Relaxed structures: Mo

Films of Mo with (110) faces were cut to different thicknesses. Each has the bulk's composition, and bare surfaces. The in-plane lattice was held at the bulk's, and all atoms relaxed.

The (110) surface of Mo (Im-3m), 6.6 Å film, relaxed in LDA (Quantum ESPRESSO):
3
Lattice="2.6933 0 0 -0.8978 2.5393 0 0 0 17.3931" pbc="T T F"
Mo 0.898 1.27 6.577
Mo 0 0 8.697
Mo 0.898 1.27 10.816

The (110) surface of Mo (Im-3m), 11.0 Å film, relaxed in LDA (Quantum ESPRESSO):
5
Lattice="2.6933 0 0 -0.8978 2.5393 0 0 0 21.7862" pbc="T T F"
Mo 0.898 1.27 6.591
Mo 0 0 8.681
Mo 0.898 1.27 10.893
Mo 0 0 13.105
Mo 0.898 1.27 15.195

The (110) surface of Mo (Im-3m), 15.4 Å film, relaxed in LDA (Quantum ESPRESSO):
7
Lattice="2.6933 0 0 -0.8978 2.5393 0 0 0 26.1794" pbc="T T F"
Mo 0.898 1.27 6.575
Mo 0 0 8.673
Mo 0.898 1.27 10.885
Mo 0 0 13.09
Mo 0.898 1.27 15.295
Mo 0 0 17.507
Mo 0.898 1.27 19.605

The (110) surface of Mo (Im-3m), 19.8 Å film, relaxed in LDA (Quantum ESPRESSO):
9
Lattice="2.6933 0 0 -0.8978 2.5393 0 0 0 30.5725" pbc="T T F"
Mo 0.898 1.27 6.563
Mo 0 0 8.666
Mo 0.898 1.27 10.878
Mo 0 0 13.083
Mo 0.898 1.27 15.286
Mo 0 0 17.49
Mo 0.898 1.27 19.695
Mo 0 0 21.907
Mo 0.898 1.27 24.01
